Trigonal LiAg2InCl6 from first principles

This crystal was built from LiAg2BiCl6 (R3) by replacing Bi by In.

How was it computed?
We optimised the atoms and lattice with plane-wave r2SCAN in VASP, keeping the symmetry. We then ran the hybrid HSE06 (VASP) on the result. For comparison we relaxed it with PBEsol (GPAW).

Computing times, on virtual CPUs of a shared Intel Xeon server
Method | k-points | One run
r2SCAN (VASP) | 4×4×4 | not given
PBEsol (GPAW) | 4×4×4 | 2.3 min on 2 CPUs
r2SCAN-L (VASP) | 4×4×4 | not given
HSE06 (VASP) | 3×3×3 | not given
One run is the wall time to compute the 10-atom cell from scratch, at fixed geometry with those k-points, plus any analysis of its bands, orbitals and charges, which differs between methods. Semilocal runs correct the energies, forces and stresses of HSE06 (VASP) for a coarse k-mesh, and a single run's time leaves them out.

The HSE06 k-mesh is coarse, which can put its gap about 0.05 eV off.

Where are the atoms?
The crystal is trigonal (R3). Its primitive cell in extended XYZ format, in Å:
10
Lattice="3.3456 1.9316 5.8171 -3.3456 1.9316 5.8171 0 -3.8632 5.8171" pbc="T T T"
Li 0 0 0.062
Cl 0.856 -1.851 7.109
Cl -2.031 0.185 7.109
Cl 1.175 1.666 7.109
Cl -1.271 -1.684 10.023
Cl -0.823 1.943 10.023
Cl 2.094 -0.259 10.023
Ag 0 0 13.747
Ag 0 0 4.833
In 0 0 8.634

Li has 6 Cl at 2.51 to 2.68 Å; In has 6 Cl at 2.53 to 2.55 Å; Ag has 6 Cl at 2.60 to 3.06 Å.

What does the calculation predict?
Band gap (eV): r2SCAN gives 2.64, HSE06 gives 3.64, PBEsol gives 1.91
Formation energy (eV/atom): r2SCAN gives −1.203, PBEsol gives −1.009
Volume per atom (Å³): r2SCAN gives 22.56, PBEsol gives 21.91
Harmonic-mean electron mass (m_e): r2SCAN gives 0.441, PBEsol gives 0.377
Harmonic-mean hole mass (m_e): r2SCAN gives 2.92, PBEsol gives 2.82

In r2SCAN the gap is nearly direct; the valence edge is mainly Ag d and Cl p; the conduction edge is mainly In s, Cl p and Cl s.

What is known of its stability?
At 0 K, the machine-learned potential PET-MAD-S 1.6 finds no imaginary vibration in a supercell of 80 atoms.